Crystal record: Ba2AuInCl8 (P4mm)

Ba2AuInCl8 was derived from Ba2AuGaF8 (P4mm; itself made from BaSnF4 by substitution) by replacing F by Cl, then replacing Ga by In.

We optimised the atoms and lattice with plane-wave PBE+D3(BJ) in VASP, keeping the symmetry.

Computing times, on virtual CPUs of a shared server
Method | k-points | One run
PBE+D3(BJ) (VASP) | 6×6×2 | 3.2 min on 2 CPUs
One run is the wall time to compute the 12-atom cell from scratch, at fixed geometry with those k-points, plus any analysis of its bands, orbitals and charges, which differs between methods.

A machine-learned potential finds that this structure, once disturbed, distorts and gains at least 103 meV per atom. The density of states is a broadened average over interpolated bands, and can be 20% or more from the value at the Fermi level itself.

data_Ba2AuInCl8
_symmetry_space_group_name_H-M 'P4mm'
_symmetry_Int_Tables_number 99
_cell_length_a 5.012
_cell_length_b 5.012
_cell_length_c 13.846
_cell_angle_alpha 90
_cell_angle_beta 90
_cell_angle_gamma 90
loop_
_atom_site_label
_atom_site_fract_x
_atom_site_fract_y
_atom_site_fract_z
Cl1 0 0.5 0.8534
Cl2 0 0.5 0.1104
Cl3 0 0.5 0.5087
Cl4 0 0 0.317
Cl5 0.5 0.5 0.6676
In1 0 0 0.1371
Ba1 0 0 0.6709
Ba2 0.5 0.5 0.3944
Au1 0.5 0.5 0.8682

Formation energy (eV/atom): PBE+D3(BJ) gives −1.603
Volume per atom (Å³): PBE+D3(BJ) gives 28.99
Density of states within 0.4 eV of E_F (states/eV per atom): PBE+D3(BJ) gives 0.12

It has no band gap in PBE+D3(BJ), and the states at the Fermi level are mainly Cl p and Au d.